Relaxed structures: VFe

Films of VFe with (110) faces were cut to different thicknesses. Each has the bulk's composition, and bare surfaces. The in-plane lattice was held at the bulk's, and all atoms relaxed.

The (110) surface of VFe (Pm-3m), 4.0 Å film, spin-polarized, relaxed in PBEsol (VASP):
4
Lattice="2.8383 0 0 0 4.0139 0 0 0 15.0075" pbc="T T F"
V 1.419 0 6.494
Fe 0 2.007 6.7
Fe 0 0 8.308
V 1.419 2.007 8.514

The (110) surface of VFe (Pm-3m), 8.0 Å film, spin-polarized, relaxed in PBEsol (VASP):
8
Lattice="2.8383 0 0 0 4.0139 0 0 0 19.0224" pbc="T T F"
V 1.419 0 6.448
Fe 0 2.007 6.702
Fe 0 0 8.499
V 1.419 2.007 8.484
V 1.419 0 10.539
Fe 0 2.007 10.523
Fe 0 0 12.321
V 1.419 2.007 12.574

The (110) surface of VFe (Pm-3m), 12.0 Å film, spin-polarized, relaxed in PBEsol (VASP):
12
Lattice="2.8383 0 0 0 4.0139 0 0 0 23.0373" pbc="T T F"
V 1.419 0 6.444
Fe 0 2.007 6.706
Fe 0 0 8.493
V 1.419 2.007 8.495
V 1.419 0 10.533
Fe 0 2.007 10.494
Fe 0 0 12.543
V 1.419 2.007 12.504
V 1.419 0 14.542
Fe 0 2.007 14.544
Fe 0 0 16.331
V 1.419 2.007 16.593

The (110) surface of VFe (Pm-3m), 16.1 Å film, spin-polarized, relaxed in PBEsol (VASP):
16
Lattice="2.8383 0 0 0 4.0139 0 0 0 27.0522" pbc="T T F"
V 1.419 0 6.443
Fe 0 2.007 6.705
Fe 0 0 8.492
V 1.419 2.007 8.492
V 1.419 0 10.526
Fe 0 2.007 10.503
Fe 0 0 12.53
V 1.419 2.007 12.518
V 1.419 0 14.534
Fe 0 2.007 14.522
Fe 0 0 16.549
V 1.419 2.007 16.527
V 1.419 0 18.56
Fe 0 2.007 18.56
Fe 0 0 20.347
V 1.419 2.007 20.61
